Relaxed structures from a DFT study of interstitial Ru in GeO2 (P3121)

They can include metastable forms and reference structures, such as a clean host or a free molecule. Learned potentials proposed many of the starting structures, and made any amorphous part.

A periodic cell (Ge54O108Ru, charge +2), relaxed in r2SCAN:
163
Lattice="7.4813 -4.3193 -11.3487 0 8.6387 -11.3487 7.4813 4.3193 11.3487" pbc="T T T"
O 8.105 2.611 -17.462
Ge 6.421 2.376 -17
O 5.79 3.943 -16.521
O 6.251 1.329 -15.586
O 8.67 5.515 -15.626
O 3.732 5.638 -15.644
Ge 7.232 -0.044 -15.103
Ge 9.771 4.241 -15.114
Ge 4.75 4.296 -15.137
O 11.067 7.192 -14.698
O 6.168 7.296 -14.653
O 8.863 2.803 -14.634
O 10.695 4.625 -13.654
O 5.744 4.661 -13.719
O 8.195 0.258 -13.631
Ge 8.866 1.819 -13.187
Ge 6.341 6.245 -13.243
Ge 11.288 6.236 -13.218
O 3.006 5.961 -12.75
O 5.539 1.681 -12.728
O 8.018 6.061 -12.744
O 8.056 2.634 -11.859
O 5.504 6.952 -11.859
O 10.486 7.013 -11.851
Ge 8.593 -2.191 -11.402
Ge 6.374 2.417 -11.367
Ge 3.84 6.676 -11.369
Ge 13.805 6.724 -11.359
Ge 8.808 6.811 -11.356
Ge 11.402 2.57 -11.306
O 5.761 3.975 -10.854
O 10.687 4.09 -10.875
O 3.182 8.246 -10.895
O 13.197 8.307 -10.886
O 8.156 8.379 -10.888
O 8.48 -0.469 -10.807
O 6.302 1.315 -9.985
O 8.529 -3.135 -9.939
O 3.693 5.657 -9.935
O 13.65 5.675 -9.94
O 8.639 5.763 -9.936
O 11.272 1.501 -9.832
Ge 2.2 8.559 -9.468
Ge 7.179 8.742 -9.46
Ge 12.214 8.689 -9.469
Ge 7.362 0.043 -9.44
Ge 4.768 4.357 -9.44
Ge 9.694 4.458 -9.431
O 6.344 -1.316 -9.014
O 8.727 3.06 -8.967
O 6.158 7.4 -8.962
O 11.195 7.351 -8.96
O 3.755 3.012 -8.93
O 1.22 7.222 -8.928
O 8.43 0.42 -8.101
O 5.815 4.74 -8.074
O 10.765 4.748 -8.065
O 13.268 9.032 -8.094
O 3.24 9.072 -8.142
O 8.212 9.075 -8.075
O 3.315 0.407 -8.018
Ge 6.438 -2.378 -7.593
Ge 8.983 2.01 -7.567
Ge 6.435 6.314 -7.592
Ge 11.422 6.305 -7.556
Ge 3.984 1.959 -7.532
Ge 1.44 6.208 -7.498
O 8.103 -2.617 -7.08
O 5.681 1.742 -7.108
O 10.681 1.792 -7.129
O 13.088 6.016 -7.065
O 8.115 6.071 -7.119
O 3.125 5.997 -7.045
O 5.587 -1.674 -6.218
O 5.625 6.952 -6.155
O 10.543 -1.698 -6.149
O 3.23 2.637 -6.077
O 8.162 2.606 -6.128
O 13.134 2.684 -6.078
O 10.603 6.973 -6.144
Ge 3.926 -1.967 -5.712
Ge 6.475 2.385 -5.666
Ge 11.438 2.422 -5.654
Ge 8.921 6.731 -5.689
Ge 8.88 -1.995 -5.62
Ge 1.556 2.418 -5.582
Ge 3.966 6.682 -5.647
O 3.248 -0.412 -5.234
O 3.332 8.251 -5.155
O 8.278 8.293 -5.196
O 8.278 -0.423 -5.115
O 5.85 3.944 -5.132
O 0.865 3.957 -5.085
O 10.788 3.97 -5.147
O 6.204 1.316 -4.287
O 11.11 1.291 -4.339
O 8.701 5.664 -4.297
O 6.146 9.909 -4.336
O 1.264 1.306 -4.244
O 3.771 5.628 -4.238
Ge 2.215 -0.12 -3.843
Ge 12.077 -0.092 -3.843
Ge 7.229 -0.016 -3.757
Ge 4.794 4.28 -3.765
Ge 9.726 4.331 -3.781
Ge 7.218 8.611 -3.825
O 3.661 3.009 -3.27
O 8.642 3.026 -3.305
O 13.595 2.974 -3.346
O 6.199 7.249 -3.349
O 11.19 7.281 -3.31
O 8.633 11.544 -3.327
O 3.251 0.236 -2.441
O 12.982 0.321 -2.382
O 8.157 8.962 -2.368
O 8.163 0.424 -2.324
O 5.712 4.677 -2.301
O 10.701 4.686 -2.348
Ge 3.821 1.816 -1.994
Ge 13.632 1.886 -1.965
Ge 8.775 2.011 -1.868
Ge 6.397 6.256 -1.911
Ge 11.35 6.254 -1.884
Ge 8.814 10.521 -1.889
O 0.341 1.55 -1.486
O 5.448 1.711 -1.366
O 5.483 10.33 -1.389
O 10.433 1.772 -1.339
O 8.029 6.002 -1.332
O 2.991 5.74 -1.05
O 2.81 2.351 -0.598
O 5.541 7.04 -0.554
O 12.97 2.651 -0.521
O 7.908 2.791 -0.52
O 10.54 6.987 -0.496
O 7.995 11.275 -0.517
Ge 6.267 2.469 -0.012
Ge 11.302 2.461 0.031
Ge 8.879 6.757 0.025
Ru 3.163 4.105 0.397
O 5.398 4.006 0.463
O 10.722 4.044 0.521
O 8.24 8.333 0.484
O 11.177 1.4 1.434
O 6.143 1.472 1.431
O 8.693 5.734 1.458
Ge 9.745 4.409 1.947
Ge 7.255 8.704 1.901
Ge 4.909 4.52 2.141
O 8.697 3.073 2.41
O 3.736 3.193 2.431
O 6.242 7.338 2.416
O 8.244 8.984 3.341
O 6.016 4.769 3.427
Ge 3.852 1.966 3.773
Ge 8.887 1.976 3.786
Ge 6.56 6.414 3.887
O 5.544 1.78 4.2
O 10.553 1.668 4.252
O 8.226 6.128 4.318
O 8.046 2.647 5.191
Ge 6.372 2.374 5.656
O 5.712 3.92 6.179

A periodic cell (Ge54O108Ru, charge +4, atomic moments summing to 3.8 μB), relaxed in r2SCAN:
163
Lattice="7.4813 -4.3193 -11.3487 0 8.6387 -11.3487 7.4813 4.3193 11.3487" pbc="T T T"
O 5.933 4.795 -19.51
O 8.162 2.567 -17.444
Ge 6.485 2.325 -16.961
O 5.818 3.879 -16.49
O 8.863 5.529 -15.62
O 3.72 5.558 -15.606
O 6.318 1.297 -15.509
Ge 7.202 -0.137 -15.082
Ge 9.783 4.091 -15.137
Ge 4.754 4.22 -15.117
O 11.08 7.21 -14.778
O 6.224 7.23 -14.678
O 8.67 2.82 -14.622
O 10.75 4.542 -13.716
O 5.754 4.611 -13.708
O 8.24 0.211 -13.504
Ge 11.292 6.128 -13.216
Ge 6.342 6.202 -13.241
Ge 8.811 1.949 -13.105
O 5.497 1.666 -12.725
O 3.035 5.998 -12.737
O 8.025 6.011 -12.747
Ge 8.804 -1.128 -12.225
O 10.479 7.013 -11.953
O 5.535 6.992 -11.889
O 7.926 2.629 -11.765
Ge 6.207 2.536 -11.38
Ge 13.814 6.732 -11.384
Ge 3.86 6.794 -11.404
Ge 8.812 6.805 -11.382
Ge 11.364 2.414 -11.311
O 10.723 4.009 -10.927
O 5.624 4.127 -10.94
O 13.194 8.31 -10.901
O 3.258 8.379 -10.908
O 8.219 8.377 -10.887
O 8.455 -0.276 -10.721
O 13.624 5.681 -9.976
O 11.172 1.404 -9.866
O 5.856 1.587 -9.922
O 8.732 5.781 -9.946
O 3.678 5.855 -9.914
Ge 4.708 4.514 -9.469
Ge 9.796 4.469 -9.49
Ge 2.37 8.675 -9.428
Ge 7.278 8.713 -9.424
Ge 12.262 8.694 -9.449
Ru 8.72 -1.23 -9.055
O 8.74 3.133 -8.984
O 3.615 3.229 -8.936
O 6.256 7.367 -8.941
O 11.279 7.359 -8.889
O 1.221 7.469 -8.888
O 6.049 -1.014 -8.744
Ge 6.369 0.695 -8.562
O 3.402 0.478 -8.175
O 8.129 0.616 -8.134
O 5.832 4.714 -8.125
O 10.84 4.715 -8.095
O 8.381 9.021 -8.079
O 3.386 9.065 -8.031
Ge 3.777 2.095 -7.634
Ge 9.046 2.116 -7.606
Ge 1.455 6.293 -7.576
Ge 6.503 6.26 -7.589
Ge 6.401 -2.303 -7.503
Ge 11.48 6.258 -7.522
O 8.186 -2.146 -7.446
O 5.6 1.698 -7.198
O 3.145 6.018 -7.152
O 10.651 1.669 -7.109
O 8.172 5.987 -7.115
O 13.144 5.96 -7.017
O 8.143 2.641 -6.19
O 5.669 6.874 -6.154
O 10.829 -1.59 -6.11
O 3.157 2.624 -6.101
O 13.159 2.568 -6.104
O 10.644 6.893 -6.107
O 5.693 -1.755 -6.007
Ge 11.474 2.34 -5.669
Ge 6.508 2.369 -5.662
Ge 3.989 6.619 -5.724
Ge 8.955 6.654 -5.673
Ge 3.973 -1.988 -5.606
Ge 1.476 2.34 -5.596
O 5.79 3.895 -5.27
O 10.778 3.862 -5.169
O 3.343 8.166 -5.17
O 8.293 8.204 -5.176
O 3.335 -0.415 -5.15
O 0.892 3.898 -5
O 8.555 -0.395 -4.928
Ge 9.721 -1.68 -4.786
O 6.232 1.147 -4.454
O 11.213 1.168 -4.362
O 3.723 5.551 -4.336
O 8.693 5.556 -4.311
O 6.223 9.869 -4.311
O 1.255 1.251 -4.243
Ge 2.279 -0.107 -3.768
Ge 12.315 -0.087 -3.845
Ge 4.781 4.243 -3.841
Ge 9.722 4.234 -3.791
Ge 7.256 8.532 -3.788
Ge 7.28 -0.071 -3.722
O 3.832 2.811 -3.477
O 8.672 2.89 -3.332
O 13.581 2.908 -3.274
O 6.184 7.22 -3.312
O 11.173 7.217 -3.315
O 8.677 11.552 -3.304
O 5.731 4.603 -2.402
O 10.709 4.596 -2.373
O 8.218 8.924 -2.359
O 3.257 0.294 -2.348
O 13.119 0.251 -2.323
O 8.144 0.365 -2.255
Ge 3.939 1.868 -1.985
Ge 13.708 1.843 -1.851
Ge 6.362 6.177 -1.901
Ge 11.292 6.183 -1.891
Ge 8.838 10.501 -1.887
Ge 8.816 1.942 -1.842
O 5.503 10.392 -1.473
O 5.553 1.641 -1.351
O 10.491 1.675 -1.371
O 0.463 1.776 -1.43
O 8.018 5.94 -1.37
O 2.972 5.943 -1.276
O 3.026 2.855 -0.821
O 12.973 2.607 -0.462
O 8.008 2.712 -0.476
O 5.53 6.899 -0.515
O 10.5 6.92 -0.498
O 8.005 11.252 -0.521
Ge 6.35 2.406 0.03
Ge 11.291 2.395 0.026
Ge 8.822 6.722 -0.005
O 8.186 8.299 0.443
O 5.631 3.953 0.48
O 10.691 3.986 0.461
O 1.495 1.519 1.369
O 6.2 1.4 1.472
O 11.18 1.376 1.464
O 8.677 5.722 1.454
Ge 4.775 4.413 1.94
Ge 9.72 4.375 1.876
Ge 7.226 8.701 1.87
O 6.209 7.368 2.421
O 8.736 3.054 2.462
O 3.649 3.137 2.552
O 8.276 9.078 3.239
O 5.852 4.721 3.295
Ge 4.083 1.943 3.838
Ge 9.043 1.925 3.784
Ge 6.492 6.294 3.783
O 5.771 1.74 4.22
O 10.74 1.738 4.236
O 8.178 6.094 4.274
O 8.262 2.547 5.249
Ge 6.588 2.308 5.695
O 5.949 3.875 6.217

A periodic cell (Ge54O108Ru), relaxed in r2SCAN:
163
Lattice="7.4813 -4.3193 -11.3487 0 8.6387 -11.3487 7.4813 4.3193 11.3487" pbc="T T T"
O 8.026 2.615 -17.506
Ge 6.351 2.388 -17.013
O 5.738 3.964 -16.521
O 6.162 1.333 -15.609
O 8.593 5.63 -15.574
O 3.687 5.669 -15.599
Ge 7.199 -0.009 -15.139
Ge 4.725 4.33 -15.122
Ge 9.671 4.319 -15.097
O 8.64 2.974 -14.626
O 6.148 7.332 -14.619
O 11.133 7.286 -14.619
O 8.218 0.34 -13.737
O 5.713 4.704 -13.706
O 10.694 4.674 -13.703
Ge 8.847 1.909 -13.232
Ge 11.346 6.236 -13.216
Ge 6.354 6.269 -13.222
O 5.551 1.701 -12.751
O 8.024 6.018 -12.731
O 3.046 6.105 -12.719
O 8.035 2.593 -11.819
O 10.528 6.935 -11.816
O 5.546 6.995 -11.825
Ge 11.349 2.403 -11.354
Ge 8.722 -1.981 -11.329
Ge 6.354 2.396 -11.341
Ge 8.852 6.711 -11.332
Ge 13.838 6.69 -11.321
Ge 3.881 6.767 -11.315
O 5.746 3.976 -10.856
O 8.231 8.289 -10.869
O 8.17 -0.392 -10.841
O 10.68 3.952 -10.849
O 13.212 8.264 -10.841
O 3.304 8.354 -10.744
O 11.243 1.278 -10.011
O 8.6 -3.055 -9.934
O 6.143 1.345 -9.934
O 13.65 5.626 -9.924
O 3.702 5.697 -9.927
O 8.646 5.66 -9.927
Ge 4.746 4.359 -9.451
Ge 7.175 0.013 -9.433
Ge 9.682 4.32 -9.444
Ge 2.181 8.611 -9.371
Ge 12.197 8.638 -9.446
Ge 7.293 8.706 -9.436
O 6.151 -1.335 -8.954
O 8.639 2.989 -8.957
O 1.171 7.229 -8.979
O 11.158 7.304 -8.965
O 6.171 7.432 -8.952
O 3.709 3.036 -8.941
O 5.759 4.759 -8.066
O 8.352 8.996 -8.052
O 3.336 0.376 -8.045
O 8.181 0.375 -8.035
O 10.696 4.686 -8.044
O 13.203 9.007 -8.041
O 3.133 8.901 -7.914
Ge 8.838 1.935 -7.554
Ge 11.347 6.247 -7.563
Ge 6.36 6.336 -7.572
Ge 6.355 -2.385 -7.548
Ge 3.882 1.97 -7.543
Ge 1.356 6.202 -7.545
O 8.029 -2.629 -7.059
O 10.509 1.693 -7.087
O 13.02 6.014 -7.07
O 8.028 6.072 -7.08
O 5.548 1.748 -7.021
O 3.028 5.981 -7.04
O 5.493 10.206 -7.011
O 13.033 2.535 -6.22
O 2.995 2.627 -6.169
O 5.517 6.989 -6.164
O 10.542 6.953 -6.158
O 5.565 -1.682 -6.131
O 8.047 2.639 -6.137
O 10.511 -1.758 -6.024
Ge 1.31 2.367 -5.72
Ge 11.367 2.357 -5.698
Ge 3.847 6.739 -5.671
Ge 8.868 6.724 -5.672
Ge 8.813 -1.952 -5.625
Ge 3.888 -1.911 -5.65
Ge 6.38 2.429 -5.625
O 8.181 -0.367 -5.189
O 3.232 -0.348 -5.179
O 0.702 3.939 -5.208
O 10.792 3.946 -5.194
O 5.755 4.004 -5.15
O 3.203 8.293 -5.156
O 8.244 8.286 -5.161
O 1.163 1.341 -4.281
O 11.154 1.298 -4.296
O 8.695 5.631 -4.296
O 6.184 1.383 -4.205
O 3.693 5.703 -4.244
O 6.199 9.956 -4.225
Ge 2.196 0.006 -3.796
Ge 7.203 0.007 -3.773
Ge 12.18 -0.047 -3.811
Ge 9.758 4.317 -3.813
Ge 4.75 4.394 -3.755
Ge 7.237 8.618 -3.748
O 8.727 2.964 -3.351
O 13.627 2.981 -3.317
O 3.691 3.055 -3.296
O 6.239 7.248 -3.286
O 11.167 7.313 -3.301
O 8.653 11.634 -3.284
O 8.248 0.347 -2.392
O 13.199 0.331 -2.414
O 3.227 0.388 -2.401
O 10.731 4.688 -2.385
O 8.255 9.006 -2.353
O 5.736 4.688 -2.316
Ge 8.94 1.901 -1.96
Ge 3.873 1.952 -1.954
Ge 13.802 1.905 -1.931
Ge 11.359 6.258 -1.896
Ge 8.847 10.589 -1.871
Ge 6.393 6.258 -1.82
O 0.513 1.659 -1.426
O 10.601 1.668 -1.432
O 3.042 6.009 -1.406
O 8.087 6.062 -1.389
O 5.541 10.328 -1.384
O 5.442 1.701 -1.152
O 8.172 2.647 -0.569
O 5.503 7.093 -0.552
O 2.936 2.579 -0.509
O 13.04 2.6 -0.496
O 10.567 6.981 -0.494
O 8.025 11.281 -0.472
Ge 11.364 2.382 -0.003
Ge 6.551 2.81 0.044
Ge 8.901 6.737 0.025
O 10.76 3.961 0.481
O 6.4 4.53 0.485
O 8.241 8.297 0.505
Ru 4.483 2.068 0.817
O 11.157 1.329 1.4
O 6.469 1.577 1.511
O 8.819 5.744 1.475
Ge 4.89 4.236 1.607
Ge 9.793 4.352 1.909
Ge 7.204 8.6 1.905
O 6.178 7.246 2.345
O 8.736 3.035 2.396
O 3.529 2.874 2.514
O 5.646 4.583 3.212
O 8.201 8.955 3.323
Ge 6.32 6.121 3.706
Ge 8.897 1.957 3.786
Ge 3.802 1.847 3.905
O 7.998 5.93 4.249
O 10.568 1.729 4.286
O 8.02 2.605 5.175
Ge 6.355 2.326 5.678
O 5.707 3.896 6.141

A periodic cell (Ge54O108Ru, charge +1, atomic moments summing to 1 μB), relaxed in r2SCAN:
163
Lattice="7.4813 -4.3193 -11.3487 0 8.6387 -11.3487 7.4813 4.3193 11.3487" pbc="T T T"
O 8.024 2.59 -17.506
Ge 6.347 2.375 -17.013
O 5.745 3.956 -16.523
O 6.163 1.321 -15.607
O 8.585 5.625 -15.567
O 3.684 5.654 -15.606
Ge 7.211 -0.011 -15.138
Ge 4.727 4.32 -15.126
Ge 9.673 4.315 -15.105
O 8.652 2.963 -14.633
O 6.152 7.338 -14.613
O 11.149 7.284 -14.624
O 8.231 0.33 -13.735
O 5.714 4.699 -13.708
O 10.708 4.666 -13.719
Ge 8.86 1.9 -13.238
Ge 11.364 6.226 -13.228
Ge 6.36 6.261 -13.225
O 5.573 1.688 -12.757
O 8.031 6.01 -12.742
O 3.063 6.094 -12.724
O 8.056 2.58 -11.819
O 10.542 6.921 -11.826
O 5.558 6.997 -11.828
Ge 8.7 -2.031 -11.287
Ge 6.373 2.384 -11.346
Ge 3.898 6.733 -11.312
Ge 8.869 6.689 -11.345
O 5.758 3.96 -10.856
O 8.242 8.273 -10.878
O 8.198 -0.426 -10.815
O 10.696 3.922 -10.842
O 13.225 8.23 -10.842
O 3.308 8.313 -10.727
O 8.595 -3.106 -9.899
O 6.159 1.331 -9.94
O 8.656 5.643 -9.939
O 13.647 5.584 -9.932
O 3.71 5.662 -9.928
Ge 12.2 8.606 -9.455
Ge 7.288 8.663 -9.457
Ge 7.18 0 -9.424
Ge 4.754 4.324 -9.45
Ge 9.687 4.301 -9.446
Ge 2.16 8.529 -9.371
O 6.151 -1.35 -8.962
O 8.646 2.968 -8.961
O 1.152 7.152 -8.983
O 11.151 7.283 -8.97
O 6.145 7.424 -8.964
O 3.719 3.002 -8.937
O 5.766 4.742 -8.067
O 8.283 9.03 -8.061
O 8.196 0.356 -8.031
O 10.698 4.667 -8.046
O 13.202 8.981 -8.048
O 3.116 8.817 -7.91
Ge 6.345 -2.408 -7.559
Ge 11.347 6.229 -7.565
Ge 6.347 6.325 -7.576
Ge 3.889 1.939 -7.536
Ge 8.839 1.923 -7.549
Ge 1.344 6.145 -7.531
O 8.021 -2.643 -7.064
O 10.515 1.683 -7.091
O 13.02 6 -7.073
O 8.021 6.088 -7.098
O 5.554 1.711 -7.009
O 3.021 5.942 -7.033
O 5.475 10.181 -7.012
O 13.044 2.517 -6.212
O 3.022 2.605 -6.153
O 10.541 6.944 -6.166
O 5.501 6.991 -6.18
O 5.56 -1.704 -6.14
O 8.045 2.63 -6.135
O 10.479 -1.762 -6.034
Ge 3.884 -1.928 -5.656
Ge 1.336 2.363 -5.7
Ge 11.372 2.351 -5.703
Ge 3.833 6.734 -5.68
Ge 8.865 6.723 -5.683
Ge 8.778 -1.962 -5.621
Ge 6.378 2.417 -5.62
O 3.247 -0.359 -5.175
O 8.169 -0.368 -5.198
O 0.72 3.936 -5.205
O 10.814 3.949 -5.211
O 5.734 3.989 -5.156
O 3.192 8.296 -5.178
O 8.247 8.29 -5.177
O 1.2 1.348 -4.251
O 11.159 1.296 -4.295
O 8.692 5.622 -4.312
O 6.194 1.398 -4.173
O 3.701 5.721 -4.235
O 6.206 9.965 -4.232
Ge 2.227 0.002 -3.786
Ge 7.208 0.008 -3.773
Ge 12.193 -0.046 -3.813
Ge 9.779 4.326 -3.833
Ge 4.758 4.414 -3.754
Ge 7.249 8.629 -3.761
O 8.767 2.954 -3.377
O 13.653 2.966 -3.318
O 6.246 7.26 -3.302
O 11.175 7.299 -3.305
O 8.678 11.642 -3.265
O 3.668 3.108 -3.239
O 8.272 0.339 -2.401
O 13.242 0.313 -2.434
O 3.282 0.4 -2.399
O 10.742 4.682 -2.395
O 8.265 9 -2.363
O 5.766 4.692 -2.327
Ge 9.037 1.872 -2.019
Ge 13.84 1.884 -1.941
Ge 3.847 1.979 -1.937
Ge 11.38 6.246 -1.901
Ge 8.861 10.575 -1.866
Ge 6.42 6.271 -1.845
O 10.682 1.644 -1.461
O 0.558 1.64 -1.426
O 3.057 5.988 -1.413
O 8.103 6.045 -1.395
O 5.555 10.306 -1.393
O 5.415 1.789 -1.069
O 8.269 2.599 -0.602
O 13.096 2.567 -0.488
O 10.593 6.966 -0.494
O 5.532 7.055 -0.542
O 8.039 11.256 -0.462
O 2.959 2.5 -0.415
Ge 11.413 2.359 -0.008
Ge 6.648 2.764 -0.044
Ge 3.884 6.707 -0.022
Ge 8.925 6.726 0.014
Ge 6.368 10.975 0.027
O 6.421 4.441 0.442
O 10.792 3.934 0.468
O 8.254 8.278 0.501
Ru 4.483 2.043 0.924
O 3.799 5.543 1.302
O 11.171 1.304 1.386
O 6.419 1.533 1.383
O 8.819 5.707 1.445
Ge 4.977 4.258 1.613
Ge 9.813 4.331 1.887
Ge 7.208 8.566 1.898
O 6.196 7.197 2.337
O 8.733 3.019 2.36
O 3.583 2.771 2.529
O 5.71 4.561 3.211
O 10.814 4.668 3.3
O 8.189 8.9 3.334
Ge 6.357 6.116 3.729
Ge 8.891 1.972 3.774
Ge 3.761 1.742 3.965
O 10.552 1.718 4.28
O 8.027 5.912 4.273
O 8.004 2.622 5.153
Ge 6.347 2.326 5.667
O 5.685 3.893 6.114

A periodic cell (Ge54O108Ru, charge +3, atomic moments summing to 0.9 μB), relaxed in r2SCAN:
163
Lattice="7.4813 -4.3193 -11.3487 0 8.6387 -11.3487 7.4813 4.3193 11.3487" pbc="T T T"
O 5.743 5.182 -19.64
O 8.26 5.823 -18.403
O 8.096 2.668 -17.441
Ge 6.415 2.442 -16.98
O 5.746 4.001 -16.511
O 6.224 1.335 -15.626
O 3.671 5.631 -15.573
O 8.706 5.641 -15.619
Ge 7.304 0.029 -15.15
Ge 4.739 4.298 -15.096
Ge 9.748 4.306 -15.116
O 6.167 7.257 -14.722
O 8.688 2.991 -14.625
O 11.166 7.333 -14.63
O 8.258 0.374 -13.698
O 5.738 4.682 -13.69
O 10.727 4.698 -13.699
Ge 6.367 6.271 -13.256
Ge 8.881 1.954 -13.21
Ge 11.35 6.271 -13.228
O 5.531 1.737 -12.754
O 3.064 6.024 -12.752
O 8.043 6.06 -12.758
O 5.542 7.015 -11.875
O 8.036 2.664 -11.82
O 10.553 6.997 -11.818
Ge 8.872 -1.811 -11.375
Ge 6.333 2.531 -11.411
Ge 3.888 6.721 -11.365
Ge 8.86 6.768 -11.361
Ge 11.374 2.439 -11.318
O 8.363 -0.23 -10.856
O 10.745 4.018 -10.855
O 5.683 4.069 -10.875
O 3.199 8.3 -10.885
O 8.234 8.34 -10.874
O 13.307 8.312 -10.876
O 6.18 1.472 -9.972
O 11.181 1.394 -9.904
O 3.686 5.732 -9.908
O 8.705 5.741 -9.932
O 13.653 5.714 -9.903
O 8.628 -2.949 -9.83
Ge 12.202 8.666 -9.589
Ge 7.403 0.344 -9.491
Ge 9.758 4.42 -9.451
Ge 4.722 4.383 -9.42
Ge 2.369 8.597 -9.389
Ge 7.253 8.679 -9.443
O 6.504 -1.169 -9.031
O 3.714 3.01 -8.92
O 8.725 3.102 -8.899
O 6.231 7.347 -8.936
O 11.157 7.504 -8.865
O 1.157 7.466 -8.825
Ge 7.36 -2.65 -8.494
Ru 4.652 -1.649 -8.167
O 3.526 0.251 -8.214
O 8.39 0.508 -8.067
O 10.802 4.797 -8.073
O 3.389 9.059 -8.059
O 8.34 9.063 -8.089
O 5.773 4.715 -8.047
Ge 4 1.913 -7.569
Ge 8.995 2.074 -7.488
Ge 1.412 6.282 -7.493
Ge 6.426 6.275 -7.544
Ge 11.392 6.345 -7.515
O 5.678 1.712 -7.112
O 8.102 6.038 -7.06
O 3.103 6.06 -7.078
O 13.095 6.199 -7.108
O 10.66 1.793 -7.033
O 5.37 -1.459 -6.407
O 10.629 -1.664 -6.129
O 3.131 2.442 -6.136
O 8.119 2.664 -6.078
O 13.147 2.675 -6.108
O 5.603 6.957 -6.138
O 10.563 7.012 -6.118
Ge 1.432 2.383 -5.652
Ge 6.429 2.406 -5.655
Ge 8.965 -1.948 -5.648
Ge 11.473 2.455 -5.609
Ge 3.932 6.717 -5.648
Ge 8.889 6.725 -5.633
Ge 3.884 -1.818 -5.475
O 8.195 -0.421 -5.274
O 5.728 3.942 -5.172
O 0.874 3.989 -5.183
O 3.28 8.282 -5.171
O 8.242 8.291 -5.155
O 3.163 -0.29 -5.061
O 10.777 4.002 -5.142
O 6.181 1.299 -4.303
O 3.711 5.655 -4.256
O 1.13 1.397 -4.209
O 11.226 1.387 -4.226
O 8.697 5.663 -4.237
O 6.19 9.969 -4.211
Ge 7.22 -0.042 -3.843
Ge 12.222 0.019 -3.754
Ge 4.745 4.322 -3.751
Ge 9.723 4.318 -3.758
Ge 2.138 0.065 -3.666
Ge 7.226 8.621 -3.748
O 8.662 2.996 -3.28
O 13.722 3.022 -3.324
O 6.191 7.284 -3.271
O 11.154 7.299 -3.294
O 3.681 3.008 -3.233
O 8.613 11.654 -3.223
O 8.214 0.327 -2.43
O 3.182 0.397 -2.285
O 13.221 0.396 -2.338
O 5.756 4.672 -2.347
O 10.723 4.667 -2.334
O 8.235 8.986 -2.339
Ge 8.796 1.901 -1.907
Ge 13.852 1.977 -1.923
Ge 6.375 6.245 -1.853
Ge 11.327 6.258 -1.876
Ge 8.859 10.555 -1.86
Ge 3.896 1.94 -1.848
O 10.475 1.613 -1.387
O 5.558 1.701 -1.352
O 3.062 6.034 -1.35
O 5.549 10.356 -1.401
O 0.524 1.69 -1.294
O 8.044 6.011 -1.332
O 8.047 2.601 -0.469
O 13.007 2.71 -0.544
O 5.567 6.972 -0.46
O 10.537 6.989 -0.474
O 3.085 2.57 -0.382
O 8.075 11.248 -0.432
Ge 11.311 2.511 -0.152
Ge 6.37 2.421 0.044
Ge 8.861 6.792 0.018
Ge 6.394 11.003 -0.009
O 10.667 4.033 0.423
O 5.75 3.997 0.516
O 8.225 8.355 0.51
O 11.335 1.576 1.424
O 6.197 1.38 1.465
O 8.742 5.793 1.494
Ge 4.754 4.391 1.925
Ge 9.7 4.389 1.857
Ge 7.219 8.692 1.925
O 3.712 3.056 2.429
O 8.668 3.1 2.428
O 6.203 7.348 2.417
O 5.784 4.723 3.32
O 8.252 9.066 3.309
Ge 3.996 1.999 3.81
Ge 8.82 2.011 3.811
Ge 6.428 6.284 3.811
O 5.655 1.736 4.306
O 10.559 1.932 4.296
O 8.114 6.029 4.273
O 8.094 2.633 5.276
Ge 6.409 2.403 5.762
O 5.777 3.977 6.213
